Relaxed structures: TiO2

In TiO2, one Ti atom in 8 was replaced by Ga, Ge or Yb. All runs used one cell of 24 atoms, in which the atoms and the lattice relaxed.

TiO2 (Fd-3m), relaxed in SCAN (VASP):
{"group": "Fd-3m", "origin": 2, "cell": {"a": 8.351}, "sites": [["O", "16c", 0, 0, 0], ["Ti", "8a", 0.125, 0.125, 0.125]]}

TiO2 (Fd-3m), relaxed in PBE+U (SIESTA):
{"group": "Fd-3m", "origin": 2, "cell": {"a": 8.496}, "sites": [["O", "16c", 0, 0, 0], ["Ti", "8a", 0.125, 0.125, 0.125]]}

Ga substituting for Ti in TiO2 (Fd-3m), 1 in 8, spin-polarized, relaxed in PBE (VASP):
{"group": "P-43m", "cell": {"a": 8.412}, "sites": [["Ga", "1a", 0, 0, 0], ["O", "4e", 0.1264, 0.1264, 0.1264], ["O", "12i", 0.1243, 0.375, 0.375], ["Ti", "3c", 0, 0.5, 0.5], ["Ti", "4e", 0.2482, 0.2482, 0.2482]]}

Ga substituting for Ti in TiO2 (Fd-3m), 1 in 8, spin-polarized, relaxed in PBE+U (SIESTA):
{"group": "P-43m", "cell": {"a": 8.498}, "sites": [["Ga", "1a", 0, 0, 0], ["O", "4e", 0.1258, 0.1258, 0.1258], ["O", "12i", 0.1245, 0.3749, 0.3749], ["Ti", "3c", 0, 0.5, 0.5], ["Ti", "4e", 0.2478, 0.2478, 0.2478]]}

Ge substituting for Ti in TiO2 (Fd-3m), 1 in 8, relaxed in PBE (VASP):
{"group": "P-43m", "cell": {"a": 8.357}, "sites": [["Ge", "1a", 0, 0, 0], ["O", "4e", 0.1212, 0.1212, 0.1212], ["O", "12i", 0.1242, 0.3737, 0.3737], ["Ti", "3c", 0, 0.5, 0.5], ["Ti", "4e", 0.2466, 0.2466, 0.2466]]}

Ge substituting for Ti in TiO2 (Fd-3m), 1 in 8, relaxed in SCAN (VASP):
{"group": "P-43m", "cell": {"a": 8.297}, "sites": [["Ge", "1a", 0, 0, 0], ["O", "4e", 0.1206, 0.1206, 0.1206], ["O", "12i", 0.1239, 0.3733, 0.3733], ["Ti", "3c", 0, 0.5, 0.5], ["Ti", "4e", 0.2459, 0.2459, 0.2459]]}

Ge substituting for Ti in TiO2 (Fd-3m), 1 in 8, relaxed in PBE+U (SIESTA):
{"group": "P-43m", "cell": {"a": 8.446}, "sites": [["Ge", "1a", 0, 0, 0], ["O", "4e", 0.121, 0.121, 0.121], ["O", "12i", 0.1242, 0.3736, 0.3736], ["Ti", "3c", 0, 0.5, 0.5], ["Ti", "4e", 0.2464, 0.2464, 0.2464]]}
